Crystal record: La2MnReIn10 (I4/mmm)

This crystal was modelled from LaMnIn5 (P4/mmm) by replacing 50% of the Mn by Re in an ordered pattern.

The geometry is from PBEsol (Quantum ESPRESSO, 100 Ry cutoff) under symmetry constraints. Single-point runs followed with rMS-RPBEl (VASP) and r2SCAN (GPAW). Values from the machine-learned potential SevenNet-0 follow a separate relaxation.

Computing times, on virtual CPUs of a shared Intel Xeon server
Method | k-points | One run
PBEsol (Quantum ESPRESSO) | 5×5×5 | 21 min on 16 CPUs
rMS-RPBEl (VASP) | 5×5×5 | not given
r2SCAN (GPAW) | 5×5×5 | not given
SevenNet-0 | n/a | under 1 s on 1 CPU
PBEsol+DMFT (w2dynamics) | 6×6×6 | not given
One run is the wall time to compute the 14-atom cell from scratch, at fixed geometry with those k-points, plus any analysis of its bands, orbitals and charges, which differs between methods. DMFT's k-points and times are for primitive cells, which can have fewer atoms, and one run covers its bands and all the iterations of its loop.

The formation energy's elemental references include antiferromagnetic fcc Mn. rMS-RPBEl is a regularised meta-GGA “made simple”, meant for molecules on metals. The density of states is a broadened average over interpolated bands, and can be 20% or more from the value at the Fermi level itself. The spins were started parallel, and another order may lie lower.

The crystal is tetragonal (I4/mmm). Its primitive cell in extended XYZ format, in Å:
14
Lattice="-4.7214 0 -4.7214 4.7214 0 -4.7214 0 -7.5632 4.7214" pbc="T T T"
Re 0 -3.782 0
Mn 0 -3.782 -4.721
In 2.361 0 -2.361
In -2.361 0 -2.361
In 2.382 -2.307 -4.721
In -2.382 -2.307 -4.721
In -2.34 -5.256 0
In 2.34 -5.256 0
In 0 -2.307 -7.103
In 0 -2.307 -2.34
In 0 -5.256 2.34
In 0 -5.256 -2.34
La 0 -7.504 -4.721
La 0 -0.059 -4.721

At 0 K, SevenNet-0 finds no imaginary vibration in a supercell of 56 atoms.

Property | Method and value
Formation energy (eV/atom) | SevenNet-0 gives −0.208
Spin moment per atom (μB) | PBEsol gives 0.22, rMS-RPBEl gives 0.23, r2SCAN gives 0.22
Volume per atom (Å³) | PBEsol gives 24.09, SevenNet-0 gives 24.82
Bulk modulus (GPa) | SevenNet-0 gives 53
Density of states within 0.4 eV of E_F (states/eV per atom) | PBEsol gives 0.61, rMS-RPBEl gives 0.55, r2SCAN gives 0.52

It has no band gap in PBEsol, and the states at the Fermi level are mainly Mn d, Re d and In p. Dynamical mean-field theory (PBEsol+DMFT in w2dynamics; U = 6 eV and J = 0.76 eV on Mn d; no 4f states) describes the paramagnet at 600 K. Such results depend on U and J. The paramagnet is a metal whose carriers scatter strongly off the large moments of Mn, so no mass enhancement is given. It has unscreened d moments of up to 3.2 μB.